Relaxed structures: PdAuAg6

In PdAuAg6, one Au atom in 6 was replaced by Cu or Zn. All runs used one cell of 48 atoms, in which the atoms and the lattice relaxed.

PdAuAg6 (P-6m2), relaxed in r2SCAN+SOC:
{"group": "P-6m2", "cell": {"a": 5.756, "c": 4.722}, "sites": [["Ag", "3j", 0.5, 0.0001, 0], ["Ag", "3k", 0.1651, 0.3302, 0.5], ["Au", "1f", "2/3", "1/3", 0.5], ["Pd", "1a", 0, 0, 0]]}

PdAuAg6 (P-6m2), relaxed in HSE06:
{"group": "P-6m2", "cell": {"a": 5.798, "c": 4.754}, "sites": [["Ag", "3j", 0.5004, 0.0007, 0], ["Ag", "3k", 0.1649, 0.3298, 0.5], ["Au", "1f", "2/3", "1/3", 0.5], ["Pd", "1a", 0, 0, 0]]}

PdAuAg6 (P-6m2), relaxed in HISS:
{"group": "P-6m2", "cell": {"a": 5.799, "c": 4.755}, "sites": [["Ag", "3j", 0.5005, 0.0009, 0], ["Ag", "3k", 0.165, 0.33, 0.5], ["Au", "1f", "2/3", "1/3", 0.5], ["Pd", "1a", 0, 0, 0]]}

Cu substituting for Au in PdAuAg6 (P-6m2), 1 in 6, relaxed in r2SCAN:
{"group": "P-62m", "cell": {"a": 9.955, "c": 9.432}, "sites": [["Ag", "3f", 0, 0.4982, 0], ["Ag", "3g", 0, 0.4982, 0.5], ["Ag", "6i", 0, 0.8357, 0.2462], ["Ag", "6j", 0.1625, 0.3282, 0], ["Ag", "6k", 0.1651, 0.3326, 0.5], ["Ag", "12l", 0.1665, 0.6674, 0.2496], ["Au", "1b", 0, 0, 0.5], ["Au", "2c", "1/3", "2/3", 0], ["Au", "2d", "1/3", "2/3", 0.5], ["Cu", "1a", 0, 0, 0], ["Pd", "6i", 0, 0.3331, 0.2497]]}

Cu substituting for Au in PdAuAg6 (P-6m2), 1 in 6, relaxed in PBEsol:
{"group": "P-62m", "cell": {"a": 9.841, "c": 9.326}, "sites": [["Ag", "3f", 0, 0.4984, 0], ["Ag", "3g", 0, 0.4984, 0.5], ["Ag", "6i", 0, 0.8355, 0.2464], ["Ag", "6j", 0.1628, 0.3286, 0], ["Ag", "6k", 0.1652, 0.3326, 0.5], ["Ag", "12l", 0.1665, 0.6674, 0.2496], ["Au", "1b", 0, 0, 0.5], ["Au", "2c", "1/3", "2/3", 0], ["Au", "2d", "1/3", "2/3", 0.5], ["Cu", "1a", 0, 0, 0], ["Pd", "6i", 0, 0.3332, 0.2498]]}

Cu substituting for Au in PdAuAg6 (P-6m2), 1 in 6, relaxed in r2SCAN+SOC:
{"group": "P-62m", "cell": {"a": 9.948, "c": 9.425}, "sites": [["Ag", "3f", 0, 0.4982, 0], ["Ag", "3g", 0, 0.4983, 0.5], ["Ag", "6i", 0, 0.8357, 0.2463], ["Ag", "6j", 0.1626, 0.3284, 0], ["Ag", "6k", 0.1652, 0.3327, 0.5], ["Ag", "12l", 0.1666, 0.6673, 0.2496], ["Au", "1b", 0, 0, 0.5], ["Au", "2c", "1/3", "2/3", 0], ["Au", "2d", "1/3", "2/3", 0.5], ["Cu", "1a", 0, 0, 0], ["Pd", "6i", 0, 0.333, 0.2497]]}

Cu substituting for Au in PdAuAg6 (P-6m2), 1 in 6, relaxed in HSE06:
{"group": "P-62m", "cell": {"a": 10.023, "c": 9.492}, "sites": [["Ag", "3f", 0, 0.498, 0], ["Ag", "3g", 0, 0.4981, 0.5], ["Ag", "6i", 0, 0.8356, 0.2469], ["Ag", "6j", 0.1629, 0.3292, 0], ["Ag", "6k", 0.1649, 0.3328, 0.5], ["Ag", "12l", 0.167, 0.6673, 0.2496], ["Au", "1b", 0, 0, 0.5], ["Au", "2c", "1/3", "2/3", 0], ["Au", "2d", "1/3", "2/3", 0.5], ["Cu", "1a", 0, 0, 0], ["Pd", "6i", 0, 0.3329, 0.2497]]}

Cu substituting for Au in PdAuAg6 (P-6m2), 1 in 6, relaxed in HISS:
{"group": "P-62m", "cell": {"a": 10.025, "c": 9.497}, "sites": [["Ag", "3f", 0, 0.4982, 0], ["Ag", "3g", 0, 0.4983, 0.5], ["Ag", "6i", 0, 0.8357, 0.247], ["Ag", "6j", 0.1631, 0.3294, 0], ["Ag", "6k", 0.165, 0.3328, 0.5], ["Ag", "12l", 0.1671, 0.6673, 0.2497], ["Au", "1b", 0, 0, 0.5], ["Au", "2c", "1/3", "2/3", 0], ["Au", "2d", "1/3", "2/3", 0.5], ["Cu", "1a", 0, 0, 0], ["Pd", "6i", 0, 0.3329, 0.2497]]}

Zn substituting for Au in PdAuAg6 (P-6m2), 1 in 6, relaxed in r2SCAN:
{"group": "P-62m", "cell": {"a": 9.961, "c": 9.441}, "sites": [["Ag", "3f", 0, 0.4983, 0], ["Ag", "3g", 0, 0.4985, 0.5], ["Ag", "6i", 0, 0.8347, 0.2474], ["Ag", "6j", 0.1633, 0.3297, 0], ["Ag", "6k", 0.1651, 0.3329, 0.5], ["Ag", "12l", 0.1664, 0.667, 0.2497], ["Au", "1b", 0, 0, 0.5], ["Au", "2c", "1/3", "2/3", 0], ["Au", "2d", "1/3", "2/3", 0.5], ["Pd", "6i", 0, 0.333, 0.2498], ["Zn", "1a", 0, 0, 0]]}

Zn substituting for Au in PdAuAg6 (P-6m2), 1 in 6, relaxed in PBEsol:
{"group": "P-62m", "cell": {"a": 9.848, "c": 9.337}, "sites": [["Ag", "3f", 0, 0.4986, 0], ["Ag", "3g", 0, 0.4987, 0.5], ["Ag", "6i", 0, 0.8346, 0.2476], ["Ag", "6j", 0.1635, 0.33, 0], ["Ag", "6k", 0.1652, 0.333, 0.5], ["Ag", "12l", 0.1665, 0.6669, 0.2498], ["Au", "1b", 0, 0, 0.5], ["Au", "2c", "1/3", "2/3", 0], ["Au", "2d", "1/3", "2/3", 0.5], ["Pd", "6i", 0, 0.333, 0.2498], ["Zn", "1a", 0, 0, 0]]}

Zn substituting for Au in PdAuAg6 (P-6m2), 1 in 6, relaxed in r2SCAN+SOC:
{"group": "P-62m", "cell": {"a": 9.952, "c": 9.437}, "sites": [["Ag", "3f", 0, 0.4983, 0], ["Ag", "3g", 0, 0.4985, 0.5], ["Ag", "6i", 0, 0.8347, 0.2475], ["Ag", "6j", 0.1634, 0.3299, 0], ["Ag", "6k", 0.1651, 0.333, 0.5], ["Ag", "12l", 0.1666, 0.6669, 0.2497], ["Au", "1b", 0, 0, 0.5], ["Au", "2c", "1/3", "2/3", 0], ["Au", "2d", "1/3", "2/3", 0.5], ["Pd", "6i", 0, 0.3328, 0.2497], ["Zn", "1a", 0, 0, 0]]}

Zn substituting for Au in PdAuAg6 (P-6m2), 1 in 6, relaxed in HSE06:
{"group": "P-62m", "cell": {"a": 10.025, "c": 9.505}, "sites": [["Ag", "3f", 0, 0.4981, 0], ["Ag", "3g", 0, 0.4984, 0.5], ["Ag", "6i", 0, 0.8347, 0.2481], ["Ag", "6j", 0.1636, 0.3305, 0], ["Ag", "6k", 0.1649, 0.333, 0.5], ["Ag", "12l", 0.1669, 0.6669, 0.2498], ["Au", "1b", 0, 0, 0.5], ["Au", "2c", "1/3", "2/3", 0], ["Au", "2d", "1/3", "2/3", 0.5], ["Pd", "6i", 0, 0.3327, 0.2497], ["Zn", "1a", 0, 0, 0]]}

Zn substituting for Au in PdAuAg6 (P-6m2), 1 in 6, relaxed in HISS:
{"group": "P-62m", "cell": {"a": 10.025, "c": 9.511}, "sites": [["Ag", "3f", 0, 0.4983, 0], ["Ag", "3g", 0, 0.4985, 0.5], ["Ag", "6i", 0, 0.8348, 0.2481], ["Ag", "6j", 0.1636, 0.3305, 0], ["Ag", "6k", 0.165, 0.333, 0.5], ["Ag", "12l", 0.167, 0.6669, 0.2498], ["Au", "1b", 0, 0, 0.5], ["Au", "2c", "1/3", "2/3", 0], ["Au", "2d", "1/3", "2/3", 0.5], ["Pd", "6i", 0, 0.3328, 0.2497], ["Zn", "1a", 0, 0, 0]]}
